Relaxed structures: CuAlNBr

Biaxial strain was applied to CuAlNBr in the (001) plane. Positive strain is tensile. Indices refer to the conventional cell of the ordered crystal (I212121). The atoms and the rest of the lattice relaxed, so that the only stress is the imposed one.

CuAlNBr (I212121), -1.6% biaxial strain in the (001) plane, relaxed in PBEsol (VASP):
{"group": "I2_12_12_1", "cell": {"a": 4.759, "b": 4.815, "c": 11.125}, "sites": [["Al", "4c", 0, 0.25, 0.8364], ["Br", "4b", 0.25, 0.0034, 0.5], ["Cu", "4c", 0, 0.25, 0.2822], ["N", "4a", 0.2037, 0.5, 0.75]]}

CuAlNBr (I212121), -0.8% biaxial strain in the (001) plane, relaxed in PBEsol (VASP):
{"group": "I2_12_12_1", "cell": {"a": 4.798, "b": 4.854, "c": 11.043}, "sites": [["Al", "4c", 0, 0.25, 0.8356], ["Br", "4b", 0.25, 0.0023, 0.5], ["Cu", "4c", 0, 0.25, 0.2815], ["N", "4a", 0.2047, 0.5, 0.75]]}

CuAlNBr (I212121), +0.8% biaxial strain in the (001) plane, relaxed in PBEsol (VASP):
{"group": "I2_12_12_1", "cell": {"a": 4.875, "b": 4.933, "c": 10.876}, "sites": [["Al", "4c", 0, 0.25, 0.8339], ["Br", "4b", 0.25, 0.0001, 0.5], ["Cu", "4c", 0, 0.25, 0.2803], ["N", "4a", 0.2065, 0.5, 0.75]]}

CuAlNBr (I212121), +1.6% biaxial strain in the (001) plane, relaxed in PBEsol (VASP):
{"group": "I2_12_12_1", "cell": {"a": 4.914, "b": 4.972, "c": 10.791}, "sites": [["Al", "4c", 0, 0.25, 0.833], ["Br", "4b", 0.25, 0.0011, 0], ["Cu", "4c", 0, 0.25, 0.2798], ["N", "4a", 0.2072, 0.5, 0.75]]}

CuAlNBr (I212121), +1.6% biaxial strain in the (001) plane, other dimensions held, relaxed in PBEsol (VASP):
{"group": "I2_12_12_1", "cell": {"a": 4.914, "b": 4.972, "c": 10.959}, "sites": [["Al", "4c", 0, 0.25, 0.833], ["Br", "4b", 0.25, 0.003, 0], ["Cu", "4c", 0, 0.25, 0.279], ["N", "4a", 0.2067, 0.5, 0.75]]}
